NiS6F2 (P-1)

The starting structure is a calculated one from the Open Quantum Materials Database.

Structure relaxed by rev-vdW-DF2 in the program VASP. Also run on that structure: the hybrid HSE06 (VASP), r2SCAN+rVV10 (VASP) and the hybrid N12-SX (VASP).

Computing times, on virtual CPUs of a shared Intel Xeon server
Method | k-points | One run
rev-vdW-DF2 (VASP) | 9×5×5 | 2.6 min on 16 CPUs
r2SCAN+rVV10 (VASP) | 9×5×5 | 11 min on 6 CPUs
HSE06 (VASP) | 5×3×3 | 8.9 min on 16 CPUs
N12-SX (VASP) | 5×3×3 | 9.6 min on 16 CPUs
One run is the wall time to compute the 9-atom cell from scratch, at fixed geometry with those k-points, plus any analysis of its bands, orbitals and charges, which differs between methods. Semilocal runs correct the energies, forces and stresses of HSE06 (VASP) and N12-SX (VASP) for a coarse k-mesh, and a single run's time leaves them out.

The relaxed crystal lies within 0.1 Å of the higher symmetry C2/m. In a test of crystals so near a higher symmetry, about one in twenty had stopped over 1 meV per atom short of its minimum. The properties listed below are for a state with no moment on Ni. The formation energy's elemental references include the S8 molecule. N12-SX is a screened hybrid of the Minnesota family, on a nonseparable gradient form that was fitted to molecules and solids. The HSE06 k-mesh is coarse, which can put its gap about 0.05 eV off.

The crystal is triclinic (P-1). Its primitive cell in POSCAR format:
NiS6F2
1.0
4.0007 0.0702 0.385
1.0737 6.7572 0.1582
2.1253 2.6753 6.4414
F S Ni
2 6 1
Direct
0.1639 0.84 0.8385
0.8361 0.16 0.1615
0.0792 0.4746 0.2314
0.9208 0.5254 0.7686
0.2175 0.7576 0.2429
0.7825 0.2424 0.7571
0.2136 0.2315 0.4744
0.7864 0.7685 0.5256
0 0 0

Property | Method and value
Band gap (eV) | rev-vdW-DF2 gives 0.68, HSE06 gives 2.52, r2SCAN+rVV10 gives 1.02, N12-SX gives 2.71
Formation energy (eV/atom) | rev-vdW-DF2 gives −0.590
Volume per atom (Å³) | rev-vdW-DF2 gives 18.62

In rev-vdW-DF2 the gap is indirect; the valence edge is mainly S p and Ni d. In Quantum ESPRESSO, rev-vdW-DF2 gives a band gap of 0.79 eV. Local-orbital LDA in the program SIESTA disagrees on the volume per atom, giving 16.35 Å³.